Tl2GeCl5Br (I4mm)

Tl2GeCl5Br was built from Rb2GeCl5Br (I4mm) by replacing Rb by Tl.

Our DFT code relaxed the cell in HSE06, with our DFT code's soft PAW datasets, plane waves to 420 eV, Gaussian smearing of 0.02 eV. A copy was also relaxed with r2SCAN (our DFT code) and the machine-learned potential PET-OMAD-S.

Computing times, on virtual CPUs of a shared AMD EPYC server
Method | k-points | One run
HSE06 (our DFT code) | 5×5×5 | 84 s on 4 CPUs
r2SCAN (our DFT code) | 5×5×5 | 66 s on 1 CPU
LAK (VASP) | 5×5×5 | not given
MVS (VASP) | 5×5×5 | not given
B3PW91 (VASP) | 3×3×3 | not given
PET-OMAD-S | n/a | under 1 s on 1 CPU
One run is the wall time to compute the 9-atom cell from scratch, at fixed geometry with those k-points, plus any analysis of its bands, orbitals and charges, which differs between methods. Semilocal runs correct the energies, forces and stresses of B3PW91 (VASP) for a coarse k-mesh, and a single run's time leaves them out.

Spin-orbit coupling is left out of the properties listed below, though the crystal holds Tl. The formation energy's elemental references include the Br2 molecule.

Property | HSE06 | r2SCAN | PET-OMAD-S
Band gap (eV) | 2.95 | 1.89 | n/a
Formation energy (eV/atom) | −0.968 | −1.084 | −0.924
Volume per atom (Å³) | 28.67 | 27.15 | 25.95
Bulk modulus (GPa) | n/a | n/a | 18
Harmonic-mean electron mass (m_e) | n/a | 0.458 | n/a
Harmonic-mean hole mass (m_e) | n/a | 1.21 | n/a

In HSE06 the gap is indirect. MVS in the program VASP disagrees on the harmonic-mean hole mass, giving 0.87 m_e. Local-orbital PBEsol in the program CP2K disagrees on the band gap, giving 1.10 eV.

At 0 K, HSE06 finds no imaginary vibration at the zone centre, though PBEsol in our DFT code finds a vibration that is very soft or unstable.

The crystal is tetragonal, I4mm (No. 107), with a = 7.111 Å, c = 10.206 Å. Its sites are Cl 2a (0, 0, 0.9781), 8c (0.271, 0.271, 0.2515); Ge 2a (0, 0, 0.7529); Br 2a (0, 0, 0.5092); Tl 4b (0, 1/2, 0.4960). Ge has 1 Br at 2.49 and 5 Cl at 2.30 Å.